Crystal record: HfTa2V3C3 (P3m1)

This crystal was derived from TiTa2V3C3 (P3m1; itself made from Ta2C by substitution) by replacing Ti by Hf.

Method
The geometry is from r2SCAN (500 eV cutoff) under symmetry constraints. Values from the hybrid HSE06, PBEsol and the machine-learned potential PET-OMat-S follow a separate relaxation.

Computing times, on virtual CPUs of a shared Intel Xeon server
Method | k-points | One run
r2SCAN | 13×13×3 | 2 min on 1 CPU
PBEsol | 13×13×3 | 84 s on 1 CPU
r2SCAN+SOC | 13×13×3 | 3.1 min on 2 CPUs
HSE06 | 12×12×3 | 1.9 min on 8 CPUs
PET-OMat-S | n/a | under 1 s on 1 CPU
One run is the wall time to compute the 9-atom cell from scratch, at fixed geometry with those k-points, plus any analysis of its bands, orbitals and charges, which differs between methods.

The formation energy's elemental references include diamond-cubic C. HSE06 tends to make a metal's bands too wide and its moments too large, so a GGA is often nearer to measurement. The density of states is a broadened average over interpolated bands, and can be 20% or more from the value at the Fermi level itself.

Structure
The crystal is trigonal (P3m1). Its primitive cell in POSCAR format:
HfTa2V3C3
1.0
3.0315 0 0
-1.5158 2.6254 0
0 0 14.3499
C Hf V Ta
3 1 3 2
Direct
0 0 0.9881
0 0 0.3323
0 0 0.6611
0.3333 0.6667 0.0872
0.6667 0.3333 0.2573
0.6667 0.3333 0.5858
0.6667 0.3333 0.9144
0.3333 0.6667 0.4225
0.3333 0.6667 0.7514

Stability
At 0 K, PBEsol finds an imaginary vibration in a supercell of 450 atoms, which may only come from too few k-points.

Properties
Formation energy (eV/atom): r2SCAN gives −0.586, HSE06 gives −0.611, PBEsol gives −0.523, PET-OMat-S gives −0.509
Volume per atom (Å³): r2SCAN gives 12.69, HSE06 gives 12.54, PBEsol gives 12.47, PET-OMat-S gives 12.80
Bulk modulus (GPa): PET-OMat-S gives 201
Density of states at E_F (states/eV per atom): r2SCAN gives 0.52, HSE06 gives 0.40, PBEsol gives 0.62
Highest phonon at Γ (cm⁻¹): PBEsol gives 665, PET-OMat-S gives 623

It has no band gap in r2SCAN. It has none in HSE06 either.